Relaxed structures: HoBi2O4I

In HoBi2O4I, every Bi atom was replaced by As, Y or Sb. Each began in the structure of HoBi2O4I, and the atoms and the lattice relaxed within its symmetry.

HoBi2O4I (P4/mmm), spin-polarized, relaxed in PBEsol (VASP):
{"group": "P4/mmm", "cell": {"a": 3.89, "c": 9.494}, "sites": [["Bi", "2h", 0.5, 0.5, 0.2597], ["Ho", "1a", 0, 0, 0], ["I", "1b", 0, 0, 0.5], ["O", "4i", 0, 0.5, 0.1433]]}

HoBi2O4I (P4/mmm), spin-polarized, relaxed in r2SCAN (VASP):
{"group": "P4/mmm", "cell": {"a": 3.911, "c": 9.67}, "sites": [["Bi", "2h", 0.5, 0.5, 0.2551], ["Ho", "1a", 0, 0, 0], ["I", "1b", 0, 0, 0.5], ["O", "4i", 0, 0.5, 0.1416]]}

HoAs2O4I (P4/mmm), spin-polarized, unstable to distortion according to a learned potential, relaxed in r2SCAN (VASP):
{"group": "P4/mmm", "cell": {"a": 3.688, "c": 9.111}, "sites": [["As", "2h", 0.5, 0.5, 0.2535], ["Ho", "1a", 0, 0, 0], ["I", "1b", 0, 0, 0.5], ["O", "4i", 0, 0.5, 0.1557]]}

HoY2O4I (P4/mmm), spin-polarized, unstable to distortion according to a learned potential, relaxed in r2SCAN (VASP):
{"group": "P4/mmm", "cell": {"a": 3.943, "c": 9.262}, "sites": [["Ho", "1a", 0, 0, 0], ["I", "1b", 0, 0, 0.5], ["O", "4i", 0, 0.5, 0.1477], ["Y", "2h", 0.5, 0.5, 0.2437]]}

HoSb2O4I (P4/mmm), spin-polarized, relaxed in r2SCAN (VASP):
{"group": "P4/mmm", "cell": {"a": 3.813, "c": 9.499}, "sites": [["Ho", "1a", 0, 0, 0], ["I", "1b", 0, 0, 0.5], ["O", "4i", 0, 0.5, 0.1467], ["Sb", "2h", 0.5, 0.5, 0.255]]}

HoY2O4I (P4/mmm), held on the lattice of HoBi2O4I, spin-polarized, relaxed in PBEsol (VASP):
{"group": "P4/mmm", "cell": {"a": 3.89, "c": 9.493}, "sites": [["Ho", "1a", 0, 0, 0], ["I", "1b", 0, 0, 0.5], ["O", "4i", 0, 0.5, 0.1449], ["Y", "2h", 0.5, 0.5, 0.2412]]}

HoY2O4I (P4/mmm), held on the lattice of HoBi2O4I, spin-polarized, relaxed in r2SCAN (VASP):
{"group": "P4/mmm", "cell": {"a": 3.911, "c": 9.67}, "sites": [["Ho", "1a", 0, 0, 0], ["I", "1b", 0, 0, 0.5], ["O", "4i", 0, 0.5, 0.1434], ["Y", "2h", 0.5, 0.5, 0.2381]]}
